Computed properties of PbGe5Se6 (P-62m)

PbGe5Se6 was modelled from PbSe (P63/mmc) by replacing 83.3% of the Pb by Ge in an ordered pattern.

How was it computed?
Our DFT code relaxed the cell in r2SCAN, with our DFT code's soft PAW datasets, plane waves to 500 eV, Gaussian smearing of 0.1 eV. A copy was also relaxed with the hybrid HSE06 (our DFT code) and PBEsol (our DFT code).

Computing times, on virtual CPUs of a shared AMD EPYC server
Method | k-points | One run
r2SCAN (our DFT code) | 5×5×4 | 67 s on 1 CPU
r2SCAN (VASP) | 5×5×4 | not given
PBEsol (our DFT code) | 5×5×4 | 34 s on 1 CPU
r2SCAN+rVV10 (our DFT code) | 5×5×4 | 51 s on 1 CPU
HSE12s (our DFT code) | 5×5×4 | 2.7 min on 6 CPUs
HSE06 (our DFT code) | 5×5×4 | 79 s on 6 CPUs
One run is the wall time to compute the 12-atom cell from scratch, at fixed geometry with those k-points, plus any analysis of its bands, orbitals and charges, which differs between methods.

A machine-learned potential finds that this structure, once disturbed, distorts and gains at least 73 meV per atom. HSE06 tends to make a metal's bands too wide and its moments too large, so a GGA is often nearer to measurement. The density of states is a broadened average over interpolated bands, and can be 20% or more from the value at the Fermi level itself.

Where are the atoms?
The crystal is hexagonal (P-62m). Its primitive cell in extended XYZ format, in Å:
12
Lattice="5.8924 -3.402 0 0 -6.8039 0 0 0 -7.1416" pbc="T T T"
Se 5.758 -3.48 -7.108
Se 1.964 -3.247 -7.108
Se 4.063 -6.882 -7.108
Se 5.758 -3.48 -3.605
Se 1.964 -3.247 -3.605
Se 4.063 -6.882 -3.605
Ge 5.852 -7.914 -5.356
Ge 1.964 -1.181 -5.356
Ge 3.969 -4.512 -5.356
Ge 3.928 -2.268 -1.785
Ge 0 -2.268 -1.785
Pb 1.964 -5.67 -1.785

What does the calculation predict?
Formation energy (eV/atom): r2SCAN gives −0.068, HSE06 gives −0.068, PBEsol gives −0.147
Volume per atom (Å³): r2SCAN gives 23.86, HSE06 gives 23.79, PBEsol gives 22.86
Bulk modulus (GPa): PBEsol gives 56
Density of states within 0.4 eV of E_F (states/eV per atom): r2SCAN gives 0.14, HSE06 gives 0.09, PBEsol gives 0.21

It has no band gap in r2SCAN. It has none in HSE12s or HSE06 either.

What is known of its stability?
The polar vibrations of monochalcogenides of Ge, Sn or Pb are sensitive to the pseudopotential, the basis and, with a narrow gap or none, the k-mesh. Under one functional, two programs can differ on them by tens of cm⁻¹, and even on whether the cell is stable, so a difference between methods needn't come from the functional. At 0 K, PBEsol finds it unstable, with imaginary vibration at the zone centre (down to 123i cm⁻¹).